Monoclinic In3Ga3AsP5 from first principles

This crystal was modelled from InP (P42/mnm) by making a 3 + 3 superlattice of In and Ga (001) planes, then replacing 16.7% of the P by As in an ordered pattern.

Method
HSE06: hybrid DFT, gave the structure
r2SCAN: meta-GGA DFT, relaxed for itself
MACE-MPA-0: machine-learned potential, relaxed for itself

Computing times, on virtual CPUs of a shared AMD EPYC server
Method | k-points | One run
HSE06 | 2×2×1 | 62 s on 2 CPUs
r2SCAN | 3×3×2 | 1.7 min on 2 CPUs
r2SCANh | 3×3×2 | 1.8 min on 6 CPUs
MACE-MPA-0 | n/a | under 1 s on 1 CPU
One run is the wall time to compute the 24-atom cell from scratch, at fixed geometry with those k-points, plus any analysis of its bands, orbitals and charges, which differs between methods. Semilocal runs correct the energies, forces and stresses of HSE06 and r2SCANh for a coarse k-mesh, and a single run's time leaves them out.

The formation energy's elemental references include orthorhombic P. The HSE06 k-mesh is coarse, which can put its gap about 0.1 eV off.

Structure
The crystal is monoclinic, Pm (No. 6), with a = 6.951 Å, b = 12.208 Å, c = 6.952 Å, β = 90.8°. Its sites are P 2c (0.826, 0.1519, 0.173), 2c (0.174, 0.1535, 0.826), 1b (0.190, 1/2, 0.809), 1a (0.678, 0, 0.678), 2c (0.691, 0.3172, 0.692), 2c (0.308, 0.3191, 0.309); As 1b (0.809, 1/2, 0.190), 1a (0.323, 0, 0.323); Ga 2c (0.171, 0.1600, 0.172), 2c (0.826, 0.1552, 0.826), 1a (0.683, 0, 0.327), 1a (0.326, 0, 0.684); In 1b (0.187, 1/2, 0.177), 1b (0.821, 1/2, 0.812), 2c (0.676, 0.3178, 0.323), 2c (0.320, 0.3225, 0.679).

Properties
Property | HSE06 | r2SCAN | MACE-MPA-0
Band gap (eV) | 1.73 | 1.35 | n/a
Formation energy (eV/atom) | −0.332 | −0.346 | −0.234
Volume per atom (Å³) | 24.58 | 24.50 | 25.39
Bulk modulus (GPa) | 69 | 68 | n/a

In HSE06 the gap is direct in this ordered cell. PBEsol in a DFT program disagrees on the band gap, giving 0.90 eV.

Stability
At 0 K, PBEsol in a DFT program finds no imaginary vibration at the zone centre, though MACE-MPA-0 finds it unstable against strain.